Relaxed structures: HgZnTe2

In HgZnTe2 at 4.5 GPa, every Te atom was replaced by S or Se. Each began in the structure of HgZnTe2, and the atoms and the lattice relaxed at 4.5 GPa within its symmetry.

HgZnTe2 (I-42d), at 4.5 GPa, relaxed in LDA (GPAW):
{"group": "I-42d", "cell": {"a": 6.06, "c": 12.013}, "sites": [["Hg", "4a", 0, 0, 0], ["Te", "8d", 0.2226, 0.75, 0.625], ["Zn", "4b", 0, 0, 0.5]]}

HgZnTe2 (I-42d), at 4.5 GPa, relaxed in GAM (VASP):
{"group": "I-42d", "cell": {"a": 6.33, "c": 12.529}, "sites": [["Hg", "4a", 0, 0, 0], ["Te", "8d", 0.223, 0.75, 0.625], ["Zn", "4b", 0, 0, 0.5]]}

HgZnTe2 (I-42d), at 4.5 GPa, relaxed in r2SCAN+D4+SOC (our DFT code):
{"group": "I-42d", "cell": {"a": 6.151, "c": 12.186}, "sites": [["Hg", "4a", 0, 0, 0], ["Te", "8d", 0.2244, 0.75, 0.625], ["Zn", "4b", 0, 0, 0.5]]}

HgZnS2 (I-42d), at 4.5 GPa, relaxed in HSE06 (our DFT code):
{"group": "I-42d", "cell": {"a": 5.584, "c": 10.986}, "sites": [["Hg", "4a", 0, 0, 0], ["S", "8d", 0.2185, 0.75, 0.625], ["Zn", "4b", 0, 0, 0.5]]}

HgZnS2 (I-42d), at 4.5 GPa, relaxed in PBEsol (our DFT code):
{"group": "I-42d", "cell": {"a": 5.535, "c": 10.852}, "sites": [["Hg", "4a", 0, 0, 0], ["S", "8d", 0.2162, 0.75, 0.625], ["Zn", "4b", 0, 0, 0.5]]}

HgZnS2 (I-42d), at 4.5 GPa, relaxed in r2SCAN (our DFT code):
{"group": "I-42d", "cell": {"a": 5.585, "c": 10.891}, "sites": [["Hg", "4a", 0, 0, 0], ["S", "8d", 0.2151, 0.75, 0.625], ["Zn", "4b", 0, 0, 0.5]]}

HgZnS2 (I-42d), at 4.5 GPa, relaxed in LDA (GPAW):
{"group": "I-42d", "cell": {"a": 5.487, "c": 10.729}, "sites": [["Hg", "4a", 0, 0, 0], ["S", "8d", 0.2143, 0.75, 0.625], ["Zn", "4b", 0, 0, 0.5]]}

HgZnS2 (I-42d), at 4.5 GPa, relaxed in GAM (VASP):
{"group": "I-42d", "cell": {"a": 5.677, "c": 11.118}, "sites": [["Hg", "4a", 0, 0, 0], ["S", "8d", 0.2149, 0.75, 0.625], ["Zn", "4b", 0, 0, 0.5]]}

HgZnS2 (I-42d), at 4.5 GPa, relaxed in HISS (our DFT code):
{"group": "I-42d", "cell": {"a": 5.555, "c": 10.931}, "sites": [["Hg", "4a", 0, 0, 0], ["S", "8d", 0.2187, 0.75, 0.625], ["Zn", "4b", 0, 0, 0.5]]}

HgZnSe2 (I-42d), at 4.5 GPa, relaxed in HSE06 (our DFT code):
{"group": "I-42d", "cell": {"a": 5.821, "c": 11.495}, "sites": [["Hg", "4a", 0, 0, 0], ["Se", "8d", 0.2209, 0.75, 0.625], ["Zn", "4b", 0, 0, 0.5]]}

HgZnSe2 (I-42d), at 4.5 GPa, relaxed in PBEsol (our DFT code):
{"group": "I-42d", "cell": {"a": 5.774, "c": 11.369}, "sites": [["Hg", "4a", 0, 0, 0], ["Se", "8d", 0.2188, 0.75, 0.625], ["Zn", "4b", 0, 0, 0.5]]}

HgZnSe2 (I-42d), at 4.5 GPa, relaxed in r2SCAN (our DFT code):
{"group": "I-42d", "cell": {"a": 5.821, "c": 11.41}, "sites": [["Hg", "4a", 0, 0, 0], ["Se", "8d", 0.2178, 0.75, 0.625], ["Zn", "4b", 0, 0, 0.5]]}

HgZnSe2 (I-42d), at 4.5 GPa, relaxed in LDA (GPAW):
{"group": "I-42d", "cell": {"a": 5.72, "c": 11.242}, "sites": [["Hg", "4a", 0, 0, 0], ["Se", "8d", 0.2171, 0.75, 0.625], ["Zn", "4b", 0, 0, 0.5]]}

HgZnSe2 (I-42d), at 4.5 GPa, relaxed in GAM (VASP):
{"group": "I-42d", "cell": {"a": 5.962, "c": 11.718}, "sites": [["Hg", "4a", 0, 0, 0], ["Se", "8d", 0.2176, 0.75, 0.625], ["Zn", "4b", 0, 0, 0.5]]}

HgZnSe2 (I-42d), at 4.5 GPa, relaxed in r2SCAN+D4+SOC (our DFT code):
{"group": "I-42d", "cell": {"a": 5.789, "c": 11.372}, "sites": [["Hg", "4a", 0, 0, 0], ["Se", "8d", 0.2189, 0.75, 0.625], ["Zn", "4b", 0, 0, 0.5]]}

HgZnSe2 (I-42d), at 4.5 GPa, relaxed in HISS (our DFT code):
{"group": "I-42d", "cell": {"a": 5.79, "c": 11.438}, "sites": [["Hg", "4a", 0, 0, 0], ["Se", "8d", 0.2211, 0.75, 0.625], ["Zn", "4b", 0, 0, 0.5]]}
